Crystal record: Bi2AlSbTe6 (Pm)

This crystal was modelled from Bi2InSbTe6 (Pm; itself made from Bi2Te3 by substitution) by replacing In by Al.

r2SCAN+rVV10: meta-GGA DFT (our DFT code), gave the structure
HSE06: hybrid DFT (VASP), at the r2SCAN+rVV10 geometry
rVV10: plane-wave DFT (our DFT code), relaxed for itself
r2SCAN+SOC: meta-GGA DFT (our DFT code), at the r2SCAN+rVV10 geometry

Computing times, on virtual CPUs of a shared Intel Xeon server
Method | k-points | One run
r2SCAN+rVV10 (our DFT code) | 4×7×3 | 3.2 min on 2 CPUs
r2SCAN+rVV10 (VASP) | 4×7×3 | not given
rVV10 (our DFT code) | 4×7×3 | 2.7 min on 2 CPUs
r2SCAN+SOC (our DFT code) | 4×7×3 | 4.7 min on 4 CPUs
TASK (VASP) | 4×7×3 | not given
HSE06 (VASP) | 4×8×4 | not given
One run is the wall time to compute the 10-atom cell from scratch, at fixed geometry with those k-points, plus any analysis of its bands, orbitals and charges, which differs between methods. HSE06 (VASP) takes its exact exchange from every second k-point along each axis.

The crystal is monoclinic (Pm). Its primitive cell in POSCAR format:
Bi2AlSbTe6
1.0
7.3905 0 -0.0035
0 4.2433 0
-2.4688 0 10.3872
Al Sb Te Bi
1 1 6 2
Direct
0.6086 0 0.8136
0.1 0.5 0.8002
0.7838 0 0.363
0.9768 0 0.9846
0.245 0 0.6557
0.2861 0.5 0.3579
0.5072 0.5 0.9774
0.7015 0.5 0.6686
0.3989 0 0.1913
0.8922 0.5 0.1878

Al has 6 Te at 2.80 to 2.95 Å; Bi has 6 Te at 3.01 to 3.38 Å; Sb has 6 Te at 2.95 to 3.17 Å.

Property | Method and value
Band gap (eV) | r2SCAN+rVV10 gives 0.26, HSE06 gives 0.44, rVV10 gives 0.08, r2SCAN+SOC gives 0.00
Formation energy (eV/atom) | r2SCAN+rVV10 gives −0.257, rVV10 gives −0.202
Volume per atom (Å³) | r2SCAN+rVV10 gives 32.57, rVV10 gives 33.70

TASK in the program VASP disagrees on the band gap, giving 0.71 eV.